Relaxed structures: CsO4Cl

In CsO4Cl, every Cs atom was replaced by Na or Tl. Each began in the structure of CsO4Cl, and the atoms and the lattice relaxed within its symmetry.

CsO4Cl (F-43m), relaxed in r2SCAN (VASP):
{"group": "F-43m", "cell": {"a": 7.865}, "sites": [["Cl", "4d", 0.25, 0.25, 0.75], ["Cs", "4c", 0.25, 0.25, 0.25], ["O", "16e", 0.1437, 0.1437, 0.8563]]}

CsO4Cl (F-43m), relaxed in PBEsol (VASP):
{"group": "F-43m", "cell": {"a": 7.852}, "sites": [["Cl", "4d", 0.25, 0.25, 0.75], ["Cs", "4c", 0.25, 0.25, 0.25], ["O", "16e", 0.1427, 0.1427, 0.8573]]}

NaO4Cl (F-43m), unstable to distortion according to a learned potential, relaxed in r2SCAN (VASP):
{"group": "F-43m", "cell": {"a": 7.253}, "sites": [["Cl", "4d", 0.25, 0.25, 0.75], ["Na", "4c", 0.25, 0.25, 0.25], ["O", "16e", 0.1349, 0.1349, 0.8651]]}

NaO4Cl (F-43m), unstable to distortion according to a learned potential, relaxed in PBEsol (VASP):
{"group": "F-43m", "cell": {"a": 7.291}, "sites": [["Cl", "4d", 0.25, 0.25, 0.75], ["Na", "4c", 0.25, 0.25, 0.25], ["O", "16e", 0.1346, 0.1346, 0.8654]]}

NaO4Cl (F-43m), unstable to distortion according to a learned potential, relaxed in PBE (GPAW):
{"group": "F-43m", "cell": {"a": 7.435}, "sites": [["Cl", "4d", 0.25, 0.25, 0.75], ["Na", "4c", 0.25, 0.25, 0.25], ["O", "16e", 0.1356, 0.1356, 0.8644]]}

TlO4Cl (F-43m), unstable to distortion according to a learned potential, relaxed in r2SCAN (VASP):
{"group": "F-43m", "cell": {"a": 7.548}, "sites": [["Cl", "4d", 0.25, 0.25, 0.75], ["O", "16e", 0.1391, 0.1391, 0.8609], ["Tl", "4c", 0.25, 0.25, 0.25]]}

TlO4Cl (F-43m), unstable to distortion according to a learned potential, relaxed in PBEsol (VASP):
{"group": "F-43m", "cell": {"a": 7.546}, "sites": [["Cl", "4d", 0.25, 0.25, 0.75], ["O", "16e", 0.1383, 0.1383, 0.8617], ["Tl", "4c", 0.25, 0.25, 0.25]]}
